Computed properties of WTiSe3Te (P3m1)

This crystal was built from WMoSe3Te (P3m1; itself made from WSe2 by substitution) by replacing Mo by Ti.

How was it computed?
The geometry is from PBE+D3(BJ) (VASP, 450 eV cutoff) under symmetry constraints.

Computing times, on virtual CPUs of a shared server
Method | k-points | One run
PBE+D3(BJ) (VASP) | 13×13×3 | 2.8 min on 1 CPU
One run is the wall time to compute the 6-atom cell from scratch, at fixed geometry with those k-points, plus any analysis of its bands, orbitals and charges, which differs between methods.

The density of states is a broadened average over interpolated bands, and can be 20% or more from the value at the Fermi level itself.

Where are the atoms?
The crystal is trigonal (P3m1). Its primitive cell in JSON:
{"lattice_angstrom": [[3.4175, 0.0, 0.0], [-1.7087, 2.9596, 0.0], [0.0, 0.0, 12.6949]], "species": ["Se", "Se", "Se", "Ti", "Te", "W"], "fractional": [[0.3333, 0.6667, 0.8878], [0.6667, 0.3333, 0.3737], [0.6667, 0.3333, 0.1187], [0.3333, 0.6667, 0.2459], [0.3333, 0.6667, 0.6128], [0.6667, 0.3333, 0.761]]}

What does the calculation predict?
Property | PBE+D3(BJ)
Formation energy (eV/atom) | −0.643
Volume per atom (Å³) | 21.40
Density of states at E_F (states/eV per atom) | 0.33

It has no band gap in PBE+D3(BJ).